NdNi2Si (P63/mmc)

The starting structure is that of ErRh2Si (P63/mmc), with Er replaced by Nd, and Rh replaced by Ni.

VASP relaxed the atoms and the lattice in PBE, with PBE PAW potentials (Si, Ni_pv, Nd_3), a 520 eV cutoff, Gaussian smearing of 0.1 eV and 6×6×2 k-points along the computed cell's own vectors. The spins are collinear and spin–orbit coupling is left out, so no moment has an orbital part. An atom's moment is the part within a sphere round it, so the atoms' moments needn't add up to the cell's.

Computing times, on virtual CPUs of a shared Intel Xeon server
Method | k-points | Work | Runs | Total CPU time
PBE (VASP) | 6×6×2 | 1 cell of 24 atoms, relaxed | 4 | 4.8 h
A total includes any relaxation, mostly from another method's geometry, and further runs for band edges, spin states, other properties or references, whose cells and meshes can differ.

The 4f electrons of Nd are frozen in the core, as in Nd³⁺, so no computed moment includes theirs. By Hund's rules the free ion has 3.27 μB, from spin and orbit together, and a crystal's field can lower that. The PBE formation energy is against the pure elements, each relaxed by the same method, and has no fitted corrections. In a test on known compounds, such values lay typically 0.05 eV per atom from measured enthalpies, and over 0.18 in one case of ten. It doesn't show whether the crystal is stable against other compounds.

Property | Method and value
Net spin moment of the 24-atom cell, without the 4f electrons of Nd | PBE gives 0.00 μB
Formation energy | PBE gives −0.571 eV/atom
Volume | PBE gives 15.59 Å³ per atom

In PBE the state given has no atom with a moment of 0.1 μB or more, and no gap or one of under 0.1 eV. Its spins started with sizes of 1.5 μB on Ni. The crystal was first relaxed from a start with parallel spins, and two other patterns of signs were then tried at that geometry. Both ended with much the same moments as the first. An order that wasn't tried may lie lower. The relaxation kept the symmetry of the atoms and their starting spins. Any distortions of under 0.02 Å were then averaged out.

The crystal is hexagonal, P63/mmc (No. 194), with a = 5.307 Å, c = 15.343 Å. These and the sites are of the conventional cell, and the computed one has 24 atoms.

Element | Site | Position | Spin moment in PBE, without the 4f electrons of Nd (μB)
Si | 2b | 0, 0, 1/4 | 0.00
Si | 2c | 1/3, 2/3, 1/4 | 0.00
Si | 2a | 0, 0, 0 | 0.00
Ni | 12k | 0.1663, 0.3326, 0.1341 | 0.00
Nd | 4f | 2/3, 1/3, 0.0389 | 0.00
Nd | 2d | 2/3, 1/3, 1/4 | 0.00